Relaxed structures: MgCu2SiSTe3

In MgCu2SiSTe3, one Te atom in 12 (site 1 of 2) was replaced by Sb, I or Bi. All runs used one cell of 32 atoms, in which the atoms and the lattice relaxed.

MgCu2SiSTe3 (Cm), relaxed in r2SCAN:
{"group": "Cm", "cell": {"a": 8.414, "b": 8.423, "c": 7.003, "beta": 125.72}, "sites": [["Cu", "4b", 0.0004, 0.2248, 0.0009], ["Mg", "2a", 0.0447, 0.5, 0.5536], ["S", "2a", 0.408, 0.5, 0.774], ["Si", "2a", 0.4955, 0.5, 0.5346], ["Te", "2a", 0.368, 0, 0.796], ["Te", "4b", 0.3751, 0.2641, 0.2599]]}

MgCu2SiSTe3 (Cm), relaxed in r2SCAN+D4:
{"group": "Cm", "cell": {"a": 8.382, "b": 8.386, "c": 6.971, "beta": 125.76}, "sites": [["Cu", "4b", 0.0002, 0.2248, 0.0007], ["Mg", "2a", 0.0453, 0.5, 0.5546], ["S", "2a", 0.408, 0.5, 0.7744], ["Si", "2a", 0.4952, 0.5, 0.5343], ["Te", "2a", 0.3684, 0, 0.796], ["Te", "4b", 0.3749, 0.2635, 0.2595]]}

MgCu2SiSTe3 (Cm), relaxed in HISS:
{"group": "Cm", "cell": {"a": 8.395, "b": 8.452, "c": 7.001, "beta": 125.59}, "sites": [["Cu", "4b", 0.0013, 0.2247, 0.0015], ["Mg", "2a", 0.0419, 0.5, 0.5506], ["S", "2a", 0.4056, 0.5, 0.767], ["Si", "2a", 0.4964, 0.5, 0.5346], ["Te", "2a", 0.3646, 0, 0.794], ["Te", "4b", 0.378, 0.2666, 0.2653]]}

Sb substituting for Te (site 1 of 2) in MgCu2SiSTe3 (Cm), 1 in 12, relaxed in r2SCAN:
32
Lattice="8.4269 0 0.0167 -4.0872 8.4297 5.6585 -4.0872 -8.4297 5.6585" pbc="T T T"
Sb 4.468 0 1.095
S -0.113 0 1.281
Mg 2.037 0 2.5
Si 6.526 0 2.579
Te 2.219 -6.203 4.244
Te 2.26 -2.217 4.21
Te -1.954 -1.971 4.182
Te -1.954 1.971 4.182
Te 2.26 2.217 4.21
Te 2.219 6.203 4.244
Cu 4.346 -6.544 5.659
Cu 0.108 -6.136 5.709
Cu 0.133 -2.309 5.652
Cu -4.064 -1.9 5.653
Cu -4.064 1.9 5.653
Cu 0.133 2.309 5.652
Cu 0.108 6.136 5.709
Cu 4.346 6.544 5.659
Te -3.801 -4.22 6.821
Te 0.387 0 6.84
Te -3.801 4.22 6.821
S -0.028 -4.201 6.938
S -4.234 0 6.94
S -0.028 4.201 6.938
Mg 2.131 -4.243 8.191
Mg -2.097 0 8.234
Mg 2.131 4.243 8.191
Si -1.739 -4.215 8.313
Si -5.956 0 8.292
Si -1.739 4.215 8.313
Te -6.064 -2.004 9.832
Te -6.064 2.004 9.832

Sb substituting for Te (site 1 of 2) in MgCu2SiSTe3 (Cm), 1 in 12, relaxed in PBEsol:
32
Lattice="8.4019 0 0.0245 -4.0696 8.3755 5.5797 -4.0696 -8.3755 5.5797" pbc="T T T"
Sb 4.482 0 1.044
S -0.101 0 1.244
Mg 2.053 0 2.436
Si 6.517 0 2.555
Te -1.942 -1.964 4.149
Te -1.942 1.964 4.149
Te 2.203 -6.173 4.227
Te 2.262 -2.189 4.176
Te 2.262 2.189 4.176
Te 2.203 6.173 4.227
Cu 4.326 -6.503 5.597
Cu 0.087 -6.076 5.636
Cu 0.139 -2.289 5.58
Cu -4.05 -1.885 5.582
Cu -4.05 1.885 5.582
Cu 0.139 2.289 5.58
Cu 0.087 6.076 5.636
Cu 4.326 6.503 5.597
Te -3.772 -4.192 6.706
Te 0.396 0 6.736
Te -3.772 4.192 6.706
S -0.018 -4.165 6.821
S -4.211 0 6.82
S -0.018 4.165 6.821
Mg 2.135 -4.222 8.06
Mg -2.086 0 8.113
Mg 2.135 4.222 8.06
Si -1.721 -4.183 8.212
Si -5.927 0 8.185
Si -1.721 4.183 8.212
Te -6.046 -2.004 9.719
Te -6.046 2.004 9.719

Sb substituting for Te (site 1 of 2) in MgCu2SiSTe3 (Cm), 1 in 12, relaxed in r2SCAN+D4:
32
Lattice="8.3962 0 0.0154 -4.0731 8.3921 5.631 -4.0731 -8.3921 5.631" pbc="T T T"
Sb 4.45 0 1.089
S -0.108 0 1.274
Mg 2.031 0 2.485
Si 6.504 0 2.566
Te 2.208 -6.181 4.225
Te 2.253 -2.204 4.192
Te -1.947 -1.967 4.163
Te -1.947 1.967 4.163
Te 2.253 2.204 4.192
Te 2.208 6.181 4.225
Cu 4.328 -6.515 5.631
Cu 0.133 -2.301 5.624
Cu -4.049 -1.892 5.629
Cu -4.049 1.892 5.629
Cu 0.133 2.301 5.624
Cu 4.328 6.515 5.631
Cu 0.102 -6.106 5.678
Cu 0.102 6.106 5.678
Te -3.79 -4.202 6.787
Te 0.383 0 6.804
Te -3.79 4.202 6.787
S -0.028 -4.183 6.902
S -4.217 0 6.905
S -0.028 4.183 6.902
Mg 2.123 -4.226 8.143
Mg 2.123 4.226 8.143
Mg -2.09 0 8.186
Si -1.733 -4.195 8.275
Si -5.935 0 8.253
Si -1.733 4.195 8.275
Te -6.045 -2 9.784
Te -6.045 2 9.784

I substituting for Te (site 1 of 2) in MgCu2SiSTe3 (Cm), 1 in 12, spin-polarized, relaxed in r2SCAN:
32
Lattice="8.505 0 0.078 -4.0843 8.4061 5.6752 -4.0843 -8.4061 5.6752" pbc="T T T"
I 4.158 0 1.082
S -0.058 0 1.269
Si -1.737 0 2.69
Mg 1.926 0 2.675
Te 2.276 -6.193 4.284
Te 2.363 -2.226 4.307
Te -1.844 -1.996 4.263
Te -1.844 1.996 4.263
Te 2.363 2.226 4.307
Te 2.276 6.193 4.284
Cu 0.047 -5.925 5.525
Cu 0.047 5.925 5.525
Cu 4.409 -6.502 5.749
Cu -3.999 -1.893 5.674
Cu -3.999 1.893 5.674
Cu 4.409 6.502 5.749
Cu 0.239 -2.339 5.764
Cu 0.239 2.339 5.764
Te -3.76 -4.21 6.871
Te 0.465 0 6.902
Te -3.76 4.21 6.871
S 0.026 -4.229 7.042
S -4.202 0 6.962
S 0.026 4.229 7.042
Mg -2.048 0 8.248
Mg 2.217 -4.277 8.257
Si -5.951 0 8.284
Mg 2.217 4.277 8.257
Si -1.705 -4.215 8.385
Si -1.705 4.215 8.385
Te -6.119 -2.026 9.794
Te -6.119 2.026 9.794

I substituting for Te (site 1 of 2) in MgCu2SiSTe3 (Cm), 1 in 12, spin-polarized, relaxed in PBEsol (doubtful):
32
Lattice="8.4914 0 0.0626 -4.0873 8.3518 5.5867 -4.0873 -8.3518 5.5867" pbc="T T T"
I 4.18 0 1.135
S -0.021 0 1.19
Si -1.762 0 2.557
Mg 1.879 0 2.682
Te 2.272 -6.175 4.241
Te -1.877 -1.974 4.185
Te -1.877 1.974 4.185
Te 2.272 6.175 4.241
Te 2.335 -2.225 4.282
Te 2.335 2.225 4.282
Cu 0.061 -5.935 5.477
Cu 0.061 5.935 5.477
Cu 4.409 -6.452 5.63
Cu -4.007 -1.876 5.583
Cu -4.007 1.876 5.583
Cu 4.409 6.452 5.63
Cu 0.186 -2.321 5.662
Cu 0.186 2.321 5.662
Te -3.756 -4.177 6.735
Te -3.756 4.177 6.735
S -4.202 0 6.82
Te 0.459 0 6.761
S 0.005 -4.197 6.902
S 0.005 4.197 6.902
Mg 2.205 -4.242 8.083
Mg -2.052 0 8.078
Mg 2.205 4.242 8.083
Si -5.942 0 8.159
Si -1.718 -4.18 8.258
Si -1.718 4.18 8.258
Te -6.099 -2.021 9.667
Te -6.099 2.021 9.667

I substituting for Te (site 1 of 2) in MgCu2SiSTe3 (Cm), 1 in 12, spin-polarized, relaxed in r2SCAN+D4:
32
Lattice="8.4791 0 0.0807 -4.0698 8.3657 5.6448 -4.0698 -8.3657 5.6448" pbc="T T T"
I 4.119 0 1.061
S -0.046 0 1.261
Si -1.718 0 2.679
Mg 1.919 0 2.677
Te -1.832 -1.995 4.242
Te -1.832 1.995 4.242
Te 2.27 -6.17 4.271
Te 2.364 -2.215 4.298
Te 2.364 2.215 4.298
Te 2.27 6.17 4.271
Cu 0.042 -5.905 5.494
Cu 0.042 5.905 5.494
Cu -3.978 -1.884 5.647
Cu -3.978 1.884 5.647
Cu 4.398 -6.47 5.721
Cu 0.241 -2.33 5.738
Cu 0.241 2.33 5.738
Cu 4.398 6.47 5.721
Te -3.743 -4.19 6.837
Te -3.743 4.19 6.837
S -4.184 0 6.924
Te 0.459 0 6.867
S 0.027 -4.215 7.004
S 0.027 4.215 7.004
Mg 2.212 -4.263 8.198
Si -5.933 0 8.238
Mg -2.043 0 8.203
Mg 2.212 4.263 8.198
Si -1.695 -4.194 8.348
Si -1.695 4.194 8.348
Te -6.103 -2.027 9.734
Te -6.103 2.027 9.734

I substituting for Te (site 1 of 2) in MgCu2SiSTe3 (Cm), 1 in 12, spin-polarized, relaxed in HSE06:
32
Lattice="8.5148 0 0.0849 -4.0846 8.4504 5.6981 -4.0846 -8.4504 5.6981" pbc="T T T"
I 4.168 0 1.09
S -0.069 0 1.315
Si -1.745 0 2.72
Mg 1.937 0 2.694
Te 2.283 -6.211 4.273
Te 2.363 -2.25 4.303
Te -1.843 -1.999 4.269
Te -1.843 1.999 4.269
Te 2.363 2.25 4.303
Te 2.283 6.211 4.273
Cu 0.046 -5.968 5.546
Cu 0.046 5.968 5.546
Cu -4.008 -1.905 5.694
Cu -4.008 1.905 5.694
Cu 4.413 -6.541 5.78
Cu 0.24 -2.36 5.793
Cu 0.24 2.36 5.793
Cu 4.413 6.541 5.78
Te -3.742 -4.235 6.906
Te 0.492 0 6.928
Te -3.742 4.235 6.906
S -4.206 0 7.022
S 0.034 -4.262 7.103
S 0.034 4.262 7.103
Mg 2.238 -4.296 8.316
Si -5.961 0 8.315
Mg -2.03 0 8.289
Mg 2.238 4.296 8.316
Si -1.703 -4.24 8.419
Si -1.703 4.24 8.419
Te -6.124 -2.019 9.813
Te -6.124 2.019 9.813

I substituting for Te (site 1 of 2) in MgCu2SiSTe3 (Cm), 1 in 12, spin-polarized, relaxed in HISS:
32
Lattice="8.4985 0 0.0858 -4.076 8.4301 5.6794 -4.076 -8.4301 5.6794" pbc="T T T"
I 4.156 0 1.086
S -0.06 0 1.321
Si -1.71 0 2.723
Mg 1.949 0 2.686
Te -1.844 -1.991 4.246
Te -1.844 1.991 4.246
Te 2.278 -6.19 4.258
Te 2.356 -2.252 4.285
Te 2.356 2.252 4.285
Te 2.278 6.19 4.258
Cu 0.043 -5.96 5.531
Cu 0.043 5.96 5.531
Cu -4.006 -1.901 5.674
Cu -4.006 1.901 5.674
Cu 4.41 -6.525 5.757
Cu 0.232 -2.349 5.77
Cu 0.232 2.349 5.77
Cu 4.41 6.525 5.757
Te -3.723 -4.224 6.893
Te 0.493 0 6.917
Te -3.723 4.224 6.893
S -4.205 0 7.009
S 0.026 -4.25 7.087
S 0.026 4.25 7.087
Mg 2.233 -4.285 8.282
Mg -2.03 0 8.271
Mg 2.233 4.285 8.282
Si -1.697 -4.228 8.395
Si 2.548 0 8.372
Si -1.697 4.228 8.395
Te -6.109 -2.011 9.77
Te -6.109 2.011 9.77

Bi substituting for Te (site 1 of 2) in MgCu2SiSTe3 (Cm), 1 in 12, relaxed in r2SCAN:
32
Lattice="8.4571 0 0.0043 -4.1102 8.4206 5.6851 -4.1102 -8.4206 5.6851" pbc="T T T"
Bi 4.428 0 1.014
S -0.114 0 1.324
Mg 2.017 0 2.571
Si 6.538 0 2.59
Te 2.222 -6.2 4.241
Te -1.96 -1.968 4.218
Te -1.96 1.968 4.218
Te 2.222 6.2 4.241
Te 2.274 -2.234 4.257
Te 2.274 2.234 4.257
Cu 0.067 -6.001 5.602
Cu 0.067 6.001 5.602
Cu 4.328 -6.546 5.698
Cu 0.135 -2.333 5.68
Cu -4.069 -1.902 5.693
Cu -4.069 1.902 5.693
Cu 0.135 2.333 5.68
Cu 4.328 6.546 5.698
Te 0.385 0 6.849
Te -3.806 -4.222 6.859
Te -3.806 4.222 6.859
S -0.02 -4.207 6.992
S -4.256 0 6.977
S -0.02 4.207 6.992
Mg 2.159 -4.252 8.226
Mg 2.159 4.252 8.226
Si -5.987 0 8.315
Mg -2.108 0 8.25
Si -1.741 -4.216 8.352
Si -1.741 4.216 8.352
Te -6.144 -1.994 9.871
Te -6.144 1.994 9.871

Bi substituting for Te (site 1 of 2) in MgCu2SiSTe3 (Cm), 1 in 12, relaxed in PBEsol:
32
Lattice="8.4316 0 0.0111 -4.0932 8.3694 5.606 -4.0932 -8.3694 5.606" pbc="T T T"
Bi 4.448 0 0.946
S -0.099 0 1.29
Mg 2.041 0 2.505
Si 6.526 0 2.56
Te 2.198 -6.17 4.227
Te 2.275 -2.206 4.222
Te -1.951 -1.959 4.183
Te -1.951 1.959 4.183
Te 2.275 2.206 4.222
Te 2.198 6.17 4.227
Cu 0.037 -5.941 5.527
Cu 0.037 5.941 5.527
Cu 4.299 -6.507 5.638
Cu 0.139 -2.312 5.604
Cu -4.056 -1.885 5.623
Cu -4.056 1.885 5.623
Cu 0.139 2.312 5.604
Cu 4.299 6.507 5.638
Te -3.773 -4.195 6.743
Te 0.395 0 6.741
Te -3.773 4.195 6.743
S -0.005 -4.166 6.878
S -4.229 0 6.861
S -0.005 4.166 6.878
Mg 2.169 -4.232 8.094
Mg -2.091 0 8.133
Mg 2.169 4.232 8.094
Si -1.719 -4.186 8.249
Si -5.958 0 8.207
Si -1.719 4.186 8.249
Te -6.14 -1.994 9.758
Te -6.14 1.994 9.758

Bi substituting for Te (site 1 of 2) in MgCu2SiSTe3 (Cm), 1 in 12, relaxed in r2SCAN+D4:
32
Lattice="8.4248 0 0.005 -4.094 8.3876 5.6552 -4.094 -8.3876 5.6552" pbc="T T T"
Bi 4.407 0 1.007
S -0.112 0 1.313
Mg 2.006 0 2.554
Si 6.512 0 2.576
Te 2.213 -6.179 4.224
Te 2.267 -2.219 4.235
Te -1.953 -1.964 4.196
Te -1.953 1.964 4.196
Te 2.267 2.219 4.235
Te 2.213 6.179 4.224
Cu 0.066 -5.977 5.577
Cu 0.135 -2.319 5.65
Cu 0.135 2.319 5.65
Cu 0.066 5.977 5.577
Cu 4.314 -6.519 5.669
Cu -4.052 -1.894 5.666
Cu -4.052 1.894 5.666
Cu 4.314 6.519 5.669
Te -3.793 -4.205 6.824
Te 0.383 0 6.815
Te -3.793 4.205 6.824
S -4.235 0 6.94
S -0.017 -4.185 6.953
S -0.017 4.185 6.953
Mg 2.15 -4.236 8.176
Mg -2.097 0 8.204
Mg 2.15 4.236 8.176
Si -1.733 -4.199 8.31
Si -5.962 0 8.274
Si -1.733 4.199 8.31
Te -6.12 -1.993 9.819
Te -6.12 1.993 9.819
